Orthorhombic Mg3Au2In from first principles

The starting structure is a calculated one from the Alexandria database (agm005613577).

How was it computed?
r2SCAN: meta-GGA DFT (our DFT code), gave the structure
PBEsol: plane-wave DFT (our DFT code), relaxed for itself
PET-MAD-S 1.6: machine-learned potential, relaxed for itself

Computing times, on virtual CPUs of a shared AMD EPYC server
Method | k-points | One run
r2SCAN (our DFT code) | 8×4×6 | 2.5 min on 1 CPU
r2SCAN (VASP) | 8×4×6 | not given
PBEsol (our DFT code) | 8×4×6 | 2.1 min on 1 CPU
TM (VASP) | 8×4×6 | not given
HSE06 (our DFT code) | 8×4×6 | 98 s on 8 CPUs
PET-MAD-S 1.6 | n/a | under 1 s on 1 CPU
One run is the wall time to compute the 12-atom cell from scratch, at fixed geometry with those k-points, plus any analysis of its bands, orbitals and charges, which differs between methods.

The density of states is a broadened average over interpolated bands, and can be 20% or more from the value at the Fermi level itself.

Where are the atoms?
The crystal is orthorhombic (Pmc21). Its primitive cell in extended XYZ format, in Å:
12
Lattice="4.4088 0 0 0 8.5571 0 0 0 6.2336" pbc="T T T"
Mg 0 0.469 0.041
Mg 0 8.088 3.158
Mg 0 2.609 3.889
Mg 0 5.949 0.772
Mg 2.204 1.66 1.863
Mg 2.204 6.897 4.98
In 2.204 3.706 5.652
In 2.204 4.851 2.535
Au 0 3.157 1.233
Au 0 5.4 4.35
Au 2.204 1.006 4.523
Au 2.204 7.551 1.406

What does the calculation predict?
Property | r2SCAN | PBEsol | PET-MAD-S 1.6
Formation energy (eV/atom) | −0.457 | −0.440 | −0.462
Volume per atom (Å³) | 19.60 | 19.35 | 19.52
Bulk modulus (GPa) | n/a | 61 | 65
Density of states within 0.4 eV of E_F (states/eV per atom) | 0.28 | 0.30 | n/a
Shear modulus (GPa) | n/a | 19 | 21
Debye temperature from elasticity (K) | n/a | 191 | 197
Highest phonon at Γ (cm⁻¹) | n/a | 270 | 274

It has no band gap in r2SCAN. It has none in HSE06 either.

What is known of its stability?
At 0 K, PBEsol finds no imaginary vibration at the zone centre.